TiZrSn2S8 (C2/m)

TiZrSn2S8 was derived from TiSn3S8 (R-3m; itself made from SnS2 by substitution) by replacing 33.3% of the Sn by Zr in an ordered pattern.

Structure relaxed by PBEsol in the program ABINIT. Also run on that structure: the hybrid HSEsol (VASP). Relaxed separately: the machine-learned potential PET-OMat-S.

Computing times, on virtual CPUs of a shared server
Method | k-points | One run
PBEsol (ABINIT) | 5×5×5 | 4.3 min on 16 CPUs
SCAN (VASP) | 5×5×5 | not given
HSEsol (VASP) | 3×3×3 | not given
PET-OMat-S | n/a | under 1 s on 1 CPU
One run is the wall time to compute the 12-atom cell from scratch, at fixed geometry with those k-points, plus any analysis of its bands, orbitals and charges, which differs between methods.

The formation energy's elemental references include the S8 molecule.

The crystal is monoclinic (C2/m). Its primitive cell in POSCAR format:
TiZrSn2S8
1.0
3.648 5.7722 2.1776
0 5.706 -4.1757
-3.648 5.7722 2.1776
S Ti Zr Sn
8 1 1 2
Direct
0.7513 0.7521 0.7513
0.7395 0.2598 0.7395
0.7354 0.742 0.2581
0.2581 0.742 0.7354
0.2487 0.2479 0.2487
0.2605 0.7402 0.2605
0.2646 0.258 0.7419
0.7419 0.258 0.2646
0.5 0.5 0.5
0.5 0 0.5
0.5 0.5 0
0 0.5 0.5

Zr has 6 S at 2.54 to 2.60 Å; Ti has 6 S at 2.43 to 2.48 Å; Sn has 6 S at 2.54 to 2.62 Å.

Property | Method and value
Band gap (eV) | PBEsol gives 0.07, HSEsol gives 0.83
Formation energy (eV/atom) | PBEsol gives −0.879, PET-OMat-S gives −0.836
Volume per atom (Å³) | PBEsol gives 22.21, PET-OMat-S gives 23.35
Bulk modulus (GPa) | PET-OMat-S gives 38

The PBEsol gap is so narrow that the bands may be crossed or inverted.

At 0 K, PET-OMat-S finds it unstable, with imaginary vibration at the zone centre (down to 64i cm⁻¹). Its PBEsol energy of mixing from TiSn3S8 and TiZr3S8 in the R-3m structure is +32 meV/atom.